Mn2Cu3CoO6 (C2/m)

The starting structure is that of Cu3Fe2VO6 (P-3m1), with V replaced by Co, and Fe replaced by Mn.

VASP relaxed the atoms and the lattice in PBE+U, with PBE PAW potentials (O, Mn_pv, Co, Cu), a 520 eV cutoff, Gaussian smearing of 0.05 eV, U = 3.9 eV on Mn d, U = 3.32 eV on Co d and 9×9×2 k-points along the computed cell's own vectors. r2SCAN was run once at that geometry, with no U, from the same starting spins. The spins are collinear and spin–orbit coupling is left out, so no moment has an orbital part. An atom's moment is the part within a sphere round it, so the atoms' moments needn't add up to the cell's. In a test, such moments on V to Ni lay typically 0.2 to 0.4 μB from measured ordered moments. In a test, a search of spin orders like the one below ended with antiparallel spins for three in four known antiferromagnets, and with parallel ones for seven in eight ferromagnets.

Computing times, on virtual CPUs of a shared Intel Xeon server
Method | k-points | Work | Runs | Total CPU time
PBE+U (VASP) | 9×9×2 | 1 cell of 12 atoms, relaxed | 35 | 47 h
r2SCAN (VASP) | 9×9×2 | 1 cell of 12 atoms, fixed geometry | 1 | 7.1 h
A total includes any relaxation, mostly from another method's geometry, and further runs for band edges, spin states, other properties or references, whose cells and meshes can differ.

In a metal, r2SCAN tends to overstate moments. The PBE+U formation energy is against the pure elements, each relaxed by the same method but with no U on Mn or Co. It includes the fitted corrections of Wang et al. (2021) that the Materials Project uses: −0.687 eV for each O, −1.668 eV for each Mn and −1.638 eV for each Co. In a test on known compounds, such values lay typically 0.05 eV per atom from measured enthalpies, and over 0.18 in one case of ten. It doesn't show whether the crystal is stable against other compounds.

The crystal is monoclinic (C2/m). Its 12-atom cell in fractional coordinates:
a, b, c = 2.964, 3.169, 17.164 Å; α, β, γ = 86.29°, 90°, 117.88°
O 0.6781 0.3549 0.7285
O 0.336 0.6707 0.0563
O 0.0088 0.0162 0.3919
O 0.9906 0.9798 0.6068
O 0.6633 0.3253 0.9424
O 0.3212 0.6411 0.2701
Mn 0.6652 0.3291 0.331
Mn 0.3341 0.6669 0.6677
Co 0.9997 0.998 0.9993
Cu 0.9997 0.998 0.4993
Cu 0.6699 0.3384 0.8362
Cu 0.3295 0.6576 0.1625

Spin moments in μB, in the same order of atoms:
PBE+U: −0.03 −0.06 −0.03 −0.03 −0.06 −0.03 3.98 3.98 2.23 −0.04 −0.08 −0.08
r2SCAN: 0.02 −0.02 0.02 0.02 −0.02 0.02 3.82 3.82 2.10 −0.02 −0.04 −0.04

Net spin moment of the 12-atom cell: PBE+U gives 10.00 μB, r2SCAN gives 10.00 μB
Formation energy: PBE+U gives −1.378 eV/atom
Volume: PBE+U gives 11.85 Å³ per atom

In PBE+U the state given has parallel spins, and no gap or one of under 0.1 eV. Its spins started with sizes of 5 μB on Mn, 4 μB on Co and 1 μB on Cu. The crystal was first relaxed from a start with parallel spins, and two other patterns of signs were then tried at that geometry. The first state was taken further. The nearest other had antiparallel spins that cancel, and lay 260 meV per atom of Co or Mn above it. An order that wasn't tried may lie lower. While the symmetry was kept, the lowest of these states had partly filled d levels and no gap. So it was relaxed again with no symmetry, which lets the d orbitals fill otherwise. That lowered it by 36 meV per atom, and gave the structure and values here. The orders weren't compared again. Any distortions of under 0.02 Å were then averaged out. The crystal started in the space group P-3m1 and ended in C2/m. That change may belong to this one state at 0 K, and need not be seen in a sample.